Relaxed structures: TiO2

Biaxial strain was applied to TiO2 in the (110) plane. Positive strain is tensile. The atoms and the rest of the lattice relaxed, so that the only stress is the imposed one.

TiO2 (Fd-3m), relaxed in RPBE (GPAW):
{"group": "Fd-3m", "origin": 2, "cell": {"a": 8.461}, "sites": [["O", "16d", 0, 0, 0.5], ["Ti", "8b", 0.125, 0.125, 0.625]]}

TiO2 (Fd-3m), -0.75% biaxial strain in the (110) plane, relaxed in PBEsol (VASP):
{"group": "Imma", "cell": {"a": 5.856, "b": 5.96, "c": 8.281}, "sites": [["O", "4b", 0, 0, 0.5], ["O", "4c", 0.25, 0.25, 0.25], ["Ti", "4e", 0, 0.25, 0.3768]]}

TiO2 (Fd-3m), -1.5% biaxial strain in the (110) plane, relaxed in PBEsol (VASP):
{"group": "Imma", "cell": {"a": 5.812, "b": 6.02, "c": 8.219}, "sites": [["O", "4b", 0, 0, 0.5], ["O", "4c", 0.25, 0.25, 0.25], ["Ti", "4e", 0, 0.25, 0.3786]]}

TiO2 (Fd-3m), -2.25% biaxial strain in the (110) plane, relaxed in PBEsol (VASP):
{"group": "Imma", "cell": {"a": 5.767, "b": 6.08, "c": 8.156}, "sites": [["O", "4b", 0, 0, 0.5], ["O", "4c", 0.25, 0.25, 0.25], ["Ti", "4e", 0, 0.25, 0.3805]]}

TiO2 (Fd-3m), -2.25% biaxial strain in the (110) plane, relaxed in RPBE (GPAW):
{"group": "Imma", "cell": {"a": 5.848, "b": 6.159, "c": 8.271}, "sites": [["O", "4b", 0, 0, 0.5], ["O", "4c", 0.25, 0.25, 0.25], ["Ti", "4e", 0, 0.25, 0.3802]]}

TiO2 (Fd-3m), -2.25% biaxial strain in the (110) plane, other dimensions held, relaxed in PBEsol (VASP):
{"group": "Imma", "cell": {"a": 5.767, "b": 5.9, "c": 8.156}, "sites": [["O", "4b", 0, 0, 0.5], ["O", "4c", 0.25, 0.25, 0.25], ["Ti", "4e", 0, 0.25, 0.3774]]}
